VMnCoPd (Pmmm)

VMnCoPd was modelled from VMnCoNi (Pmmm) by replacing Ni by Pd.

We optimised the atoms and lattice with plane-wave PBEsol in VASP, keeping the symmetry.

Computing times, on virtual CPUs of a shared AMD EPYC server
Method | k-points | One run
PBEsol (VASP) | 11×11×11 | not given
mBEEF (VASP) | 11×11×11 | not given
r2SCAN (our DFT code) | 11×11×11 | 60 s on 1 CPU
RPA@PBEsol (VASP) | n/a | not given
PBEsol+DMFT (w2dynamics) | 16×14×14 | not given
One run is the wall time to compute the 4-atom cell from scratch, at fixed geometry with those k-points, plus any analysis of its bands, orbitals and charges, which differs between methods. The RPA's time for a cell covers about twenty starts of its program, on the primitive cell and several k-meshes, which count as one run. DMFT's k-points and times are for primitive cells, which can have fewer atoms, and one run covers its bands and all the iterations of its loop.

Bulk VMnCoPd was computed with parallel spins. At its relaxed geometry under PBEsol, one antiparallel start ends about 50 meV per magnetic atom higher, and no other order was tried.

data_VMnCoPd
_symmetry_space_group_name_H-M 'Pmmm'
_symmetry_Int_Tables_number 47
_cell_length_a 3.583
_cell_length_b 3.675
_cell_length_c 3.681
_cell_angle_alpha 90
_cell_angle_beta 90
_cell_angle_gamma 90
loop_
_atom_site_label
_atom_site_fract_x
_atom_site_fract_y
_atom_site_fract_z
V1 0 0 0
Mn1 0.5 0 0.5
Co1 0.5 0.5 0
Pd1 0 0.5 0.5

Property | PBEsol

The hybrid HSE06 in our DFT code has no result, as its electronic state failed the program's own checks. The machine-learned potential SevenNet-0 has no result, as it relaxes the crystal to another structure. Dynamical mean-field theory (PBEsol+DMFT in w2dynamics; U = 7.3 eV and J = 0.88 eV on Co d; U = 6 eV and J = 0.76 eV on Mn d; U = 5.1 eV and J = 0.7 eV on Pd d; U = 4.9 eV and J = 0.64 eV on V d) describes the paramagnet at 600 K. Such results depend on U and J. The paramagnet is a metal whose quasiparticles are damped, so its mass enhancement is rough. It has a mass enhancement of 3.3 and unscreened d moments of up to 1.9 μB.

At 0 K, PBEsol finds no imaginary vibration at the zone centre. The RPA's numerical error is about 5 meV per atom in a crystal with a clear gap and 15 in one without (40 in a magnetic metal), or at times three times that, so it doesn't resolve smaller differences. Its formation energies count from magnetic elements whose own energies can be 0.1 to 0.2 eV per atom off. In RPA@PBEsol (VASP), at the PBEsol geometry and so with some strain energy, this crystal's formation energy from the elements is −0.125 eV/atom. The formation energy's elemental references include antiferromagnetic fcc Mn.